Relaxed structures: In4HgSeTe2

In In4HgSeTe2, one Hg atom in 4 was replaced by Ga or Sb. All runs used one cell of 32 atoms, in which the atoms and the lattice relaxed.

In4HgSeTe2 (P2/m), relaxed in PBEsol (our DFT code):
{"group": "P2/m", "cell": {"a": 7.107, "b": 4.333, "c": 7.549, "beta": 109.73}, "sites": [["Hg", "1a", 0, 0, 0], ["In", "2m", 0.2293, 0, 0.7436], ["In", "2n", 0.2292, 0.5, 0.2488], ["Se", "1f", 0, 0.5, 0.5], ["Te", "1e", 0.5, 0.5, 0], ["Te", "1g", 0.5, 0, 0.5]]}

In4HgSeTe2 (P2/m), relaxed in N12 (VASP):
{"group": "P2/m", "cell": {"a": 7.066, "b": 4.417, "c": 7.675, "beta": 109.8}, "sites": [["Hg", "1a", 0, 0, 0], ["In", "2m", 0.2312, 0, 0.7406], ["In", "2n", 0.2311, 0.5, 0.2547], ["Se", "1f", 0, 0.5, 0.5], ["Te", "1e", 0.5, 0.5, 0], ["Te", "1g", 0.5, 0, 0.5]]}

In4HgSeTe2 (P2/m), relaxed in r2SCAN+SOC (our DFT code):
{"group": "P2/m", "cell": {"a": 7.238, "b": 4.35, "c": 7.589, "beta": 109.39}, "sites": [["Hg", "1a", 0, 0, 0], ["In", "2m", 0.229, 0, 0.7462], ["In", "2n", 0.2287, 0.5, 0.2481], ["Se", "1f", 0, 0.5, 0.5], ["Te", "1e", 0.5, 0.5, 0], ["Te", "1g", 0.5, 0, 0.5]]}

In4HgSeTe2 (P2/m), relaxed in HSE06 (our DFT code):
{"group": "P2/m", "cell": {"a": 7.177, "b": 4.38, "c": 7.664, "beta": 109.22}, "sites": [["Hg", "1a", 0, 0, 0], ["In", "2m", 0.2303, 0, 0.744], ["In", "2n", 0.2311, 0.5, 0.2531], ["Se", "1f", 0, 0.5, 0.5], ["Te", "1e", 0.5, 0.5, 0], ["Te", "1g", 0.5, 0, 0.5]]}

In4HgSeTe2 (P2/m), relaxed in LDA (SIESTA):
{"group": "P2/m", "cell": {"a": 7.012, "b": 4.306, "c": 7.473, "beta": 110.0}, "sites": [["Hg", "1a", 0, 0, 0], ["In", "2m", 0.2281, 0, 0.7462], ["In", "2n", 0.2249, 0.5, 0.244], ["Se", "1f", 0, 0.5, 0.5], ["Te", "1e", 0.5, 0.5, 0], ["Te", "1g", 0.5, 0, 0.5]]}

Ga substituting for Hg in In4HgSeTe2 (P2/m), 1 in 4, relaxed in r2SCAN (our DFT code):
{"group": "C2/m", "cell": {"a": 17.101, "b": 8.696, "c": 12.104, "beta": 92.42}, "sites": [["Ga", "2a", 0, 0, 0], ["Hg", "2b", 0, 0.5, 0], ["Hg", "4i", 0.2493, 0.5, 0.5016], ["In", "4i", 0, 0, 0.2344], ["In", "4i", 0.0006, 0.5, 0.7575], ["In", "4i", 0.2372, 0.5, 0.7435], ["In", "4i", 0.2393, 0, 0.7414], ["In", "8j", 0.1181, 0.2306, 0.9972], ["In", "8j", 0.1295, 0.2485, 0.5151], ["Se", "8j", 0.12, 0.2454, 0.7551], ["Te", "2c", 0, 0, 0.5], ["Te", "2d", 0, 0.5, 0.5], ["Te", "4i", 0.241, 0.5, 0.9998], ["Te", "8j", 0.1306, 0.2493, 0.2539]]}

Ga substituting for Hg in In4HgSeTe2 (P2/m), 1 in 4, relaxed in PBEsol (our DFT code):
{"group": "C2/m", "cell": {"a": 16.828, "b": 8.613, "c": 11.973, "beta": 92.82}, "sites": [["Ga", "2a", 0, 0, 0], ["Hg", "2b", 0, 0.5, 0], ["Hg", "4i", 0.2496, 0.5, 0.5017], ["In", "4i", 0.0008, 0.5, 0.2428], ["In", "4i", 0.0011, 0, 0.236], ["In", "4i", 0.2353, 0.5, 0.7441], ["In", "4i", 0.237, 0, 0.7417], ["In", "8j", 0.1173, 0.2347, 0.999], ["In", "8j", 0.1303, 0.2489, 0.5166], ["Se", "8j", 0.1185, 0.2475, 0.7559], ["Te", "2c", 0, 0, 0.5], ["Te", "2d", 0, 0.5, 0.5], ["Te", "4i", 0.2422, 0.5, 0.0006], ["Te", "8j", 0.1324, 0.2491, 0.2561]]}

Ga substituting for Hg in In4HgSeTe2 (P2/m), 1 in 4, relaxed in N12 (VASP):
{"group": "C2/m", "cell": {"a": 16.887, "b": 8.708, "c": 12.031, "beta": 93.83}, "sites": [["Ga", "2a", 0, 0, 0], ["Hg", "2b", 0, 0.5, 0], ["Hg", "4i", 0.249, 0.5, 0.5003], ["In", "4i", 0.0129, 0, 0.2366], ["In", "4i", 0.0145, 0.5, 0.2463], ["In", "4i", 0.2208, 0.5, 0.7454], ["In", "4i", 0.2242, 0, 0.746], ["In", "8j", 0.1197, 0.2266, 0.0125], ["In", "8j", 0.1294, 0.2483, 0.5316], ["Se", "8j", 0.1078, 0.2464, 0.7642], ["Te", "2c", 0, 0, 0.5], ["Te", "2d", 0, 0.5, 0.5], ["Te", "4i", 0.2384, 0.5, 0.0009], ["Te", "8j", 0.1441, 0.247, 0.2661]]}

Ga substituting for Hg in In4HgSeTe2 (P2/m), 1 in 4, relaxed in r2SCAN+SOC (our DFT code):
{"group": "C2/m", "cell": {"a": 17.074, "b": 8.673, "c": 12.089, "beta": 92.27}, "sites": [["Ga", "2a", 0, 0, 0], ["Hg", "2b", 0, 0.5, 0], ["Hg", "4i", 0.2494, 0.5, 0.5018], ["In", "4i", 0.0011, 0, 0.7653], ["In", "4i", 0.0017, 0.5, 0.759], ["In", "4i", 0.2383, 0.5, 0.7423], ["In", "4i", 0.2402, 0, 0.7398], ["In", "8j", 0.1173, 0.2338, 0.9962], ["In", "8j", 0.1305, 0.2487, 0.5138], ["Se", "8j", 0.1209, 0.2459, 0.7541], ["Te", "2c", 0, 0, 0.5], ["Te", "2d", 0, 0.5, 0.5], ["Te", "4i", 0.2421, 0.5, 0.9998], ["Te", "8j", 0.1297, 0.2494, 0.2532]]}

Ga substituting for Hg in In4HgSeTe2 (P2/m), 1 in 4, relaxed in HSE06 (our DFT code):
{"group": "C2/m", "cell": {"a": 17.124, "b": 8.714, "c": 12.093, "beta": 92.73}, "sites": [["Ga", "2a", 0, 0, 0], ["Hg", "2b", 0, 0.5, 0], ["Hg", "4i", 0.249, 0.5, 0.5016], ["In", "4i", 0.0006, 0.5, 0.243], ["In", "4i", 0.0008, 0, 0.2351], ["In", "4i", 0.236, 0.5, 0.7437], ["In", "4i", 0.2383, 0, 0.7416], ["In", "8j", 0.1194, 0.2289, 0.9983], ["In", "8j", 0.1287, 0.2484, 0.5169], ["Se", "8j", 0.1196, 0.2433, 0.7558], ["Te", "2c", 0, 0, 0.5], ["Te", "2d", 0, 0.5, 0.5], ["Te", "4i", 0.2393, 0.5, 0], ["Te", "8j", 0.1314, 0.2492, 0.2544]]}

Ga substituting for Hg in In4HgSeTe2 (P2/m), 1 in 4, relaxed in LDA (SIESTA):
{"group": "C2/m", "cell": {"a": 16.631, "b": 8.555, "c": 11.871, "beta": 92.92}, "sites": [["Ga", "2a", 0, 0, 0], ["Hg", "2b", 0, 0.5, 0], ["Hg", "4i", 0.2495, 0.5, 0.5015], ["In", "4i", 0.0024, 0.5, 0.2407], ["In", "4i", 0.0026, 0, 0.2363], ["In", "4i", 0.2341, 0.5, 0.7419], ["In", "4i", 0.2366, 0, 0.7398], ["In", "8j", 0.116, 0.2387, 0.9999], ["In", "8j", 0.1325, 0.249, 0.517], ["Se", "8j", 0.1173, 0.2472, 0.7565], ["Te", "2c", 0, 0, 0.5], ["Te", "2d", 0, 0.5, 0.5], ["Te", "4i", 0.2438, 0.5, 0.0004], ["Te", "8j", 0.1333, 0.2487, 0.2573]]}

Sb substituting for Hg in In4HgSeTe2 (P2/m), 1 in 4, relaxed in r2SCAN (our DFT code):
{"group": "C2/m", "cell": {"a": 17.352, "b": 8.629, "c": 12.131, "beta": 92.22}, "sites": [["Hg", "2b", 0, 0.5, 0], ["Hg", "4i", 0.2497, 0.5, 0.5008], ["In", "4i", 0.0005, 0, 0.2455], ["In", "4i", 0.0021, 0.5, 0.7584], ["In", "4i", 0.2387, 0, 0.7415], ["In", "4i", 0.2397, 0.5, 0.7419], ["In", "8j", 0.121, 0.2486, 0.9969], ["In", "8j", 0.1292, 0.2495, 0.5139], ["Sb", "2a", 0, 0, 0], ["Se", "8j", 0.1192, 0.2454, 0.7545], ["Te", "2c", 0, 0, 0.5], ["Te", "2d", 0, 0.5, 0.5], ["Te", "4i", 0.2485, 0, 0.0006], ["Te", "8j", 0.1285, 0.2504, 0.2531]]}

Sb substituting for Hg in In4HgSeTe2 (P2/m), 1 in 4, relaxed in PBEsol (our DFT code):
{"group": "C2/m", "cell": {"a": 17.159, "b": 8.504, "c": 12.013, "beta": 92.74}, "sites": [["Hg", "2b", 0, 0.5, 0], ["Hg", "4i", 0.2499, 0, 0.4989], ["In", "4i", 0.0009, 0.5, 0.7577], ["In", "4i", 0.0017, 0, 0.2462], ["In", "4i", 0.2364, 0, 0.7419], ["In", "4i", 0.2375, 0.5, 0.7426], ["In", "8j", 0.1209, 0.2519, 0.9987], ["In", "8j", 0.1298, 0.2499, 0.5156], ["Sb", "2a", 0, 0, 0], ["Se", "8j", 0.1179, 0.247, 0.755], ["Te", "2c", 0, 0, 0.5], ["Te", "2d", 0, 0.5, 0.5], ["Te", "4i", 0.2478, 0, 0.0004], ["Te", "8j", 0.1303, 0.2508, 0.2552]]}

Sb substituting for Hg in In4HgSeTe2 (P2/m), 1 in 4, relaxed in N12 (VASP):
{"group": "C2/m", "cell": {"a": 17.268, "b": 8.613, "c": 12.056, "beta": 94.3}, "sites": [["Hg", "2b", 0, 0.5, 0], ["Hg", "4i", 0.2495, 0, 0.5001], ["In", "4i", 0.0101, 0.5, 0.2456], ["In", "4i", 0.0114, 0, 0.2472], ["In", "4i", 0.2254, 0, 0.7454], ["In", "4i", 0.226, 0.5, 0.7433], ["In", "8j", 0.1227, 0.2441, 0.0084], ["In", "8j", 0.1287, 0.2502, 0.5288], ["Sb", "2a", 0, 0, 0], ["Se", "8j", 0.1105, 0.2473, 0.7621], ["Te", "2c", 0, 0, 0.5], ["Te", "2d", 0, 0.5, 0.5], ["Te", "4i", 0.2498, 0, 0.0015], ["Te", "8j", 0.1391, 0.2492, 0.2635]]}

Sb substituting for Hg in In4HgSeTe2 (P2/m), 1 in 4, relaxed in r2SCAN+SOC (our DFT code):
{"group": "C2/m", "cell": {"a": 17.32, "b": 8.61, "c": 12.116, "beta": 91.96}, "sites": [["Hg", "2b", 0, 0.5, 0], ["Hg", "4i", 0.2498, 0.5, 0.5007], ["In", "4i", 0.0002, 0, 0.7544], ["In", "4i", 0.0027, 0.5, 0.7597], ["In", "4i", 0.2392, 0, 0.7401], ["In", "4i", 0.2403, 0.5, 0.7405], ["In", "8j", 0.1204, 0.2511, 0.9965], ["In", "8j", 0.1302, 0.2498, 0.5129], ["Sb", "2a", 0, 0, 0], ["Se", "8j", 0.1199, 0.2456, 0.7539], ["Te", "2c", 0, 0, 0.5], ["Te", "2d", 0, 0.5, 0.5], ["Te", "4i", 0.2481, 0, 0.0007], ["Te", "8j", 0.1281, 0.2504, 0.2525]]}

Sb substituting for Hg in In4HgSeTe2 (P2/m), 1 in 4, relaxed in HSE06 (our DFT code):
{"group": "C2/m", "cell": {"a": 17.389, "b": 8.624, "c": 12.11, "beta": 92.44}, "sites": [["Hg", "2b", 0, 0.5, 0], ["Hg", "4i", 0.2494, 0.5, 0.5006], ["In", "4i", 0.0014, 0.5, 0.7583], ["In", "4i", 0.0015, 0, 0.2452], ["In", "4i", 0.2378, 0, 0.7419], ["In", "4i", 0.2388, 0.5, 0.742], ["In", "8j", 0.1216, 0.246, 0.9981], ["In", "8j", 0.1282, 0.249, 0.5156], ["Sb", "2a", 0, 0, 0], ["Se", "8j", 0.1183, 0.2437, 0.7551], ["Te", "2c", 0, 0, 0.5], ["Te", "2d", 0, 0.5, 0.5], ["Te", "4i", 0.2492, 0, 0.0009], ["Te", "8j", 0.1287, 0.2497, 0.2536]]}

Sb substituting for Hg in In4HgSeTe2 (P2/m), 1 in 4, relaxed in LDA (SIESTA):
{"group": "C2/m", "cell": {"a": 16.983, "b": 8.441, "c": 11.913, "beta": 92.88}, "sites": [["Hg", "2b", 0, 0.5, 0], ["Hg", "4i", 0.2498, 0, 0.4994], ["In", "4i", 0.0013, 0.5, 0.2401], ["In", "4i", 0.0036, 0, 0.2467], ["In", "4i", 0.2357, 0, 0.74], ["In", "4i", 0.2361, 0.5, 0.74], ["In", "8j", 0.12, 0.2564, 0.9998], ["In", "8j", 0.1318, 0.2505, 0.5162], ["Sb", "2a", 0, 0, 0], ["Se", "8j", 0.1168, 0.2467, 0.7558], ["Te", "2c", 0, 0, 0.5], ["Te", "2d", 0, 0.5, 0.5], ["Te", "4i", 0.2465, 0, 0.0009], ["Te", "8j", 0.132, 0.2504, 0.2568]]}
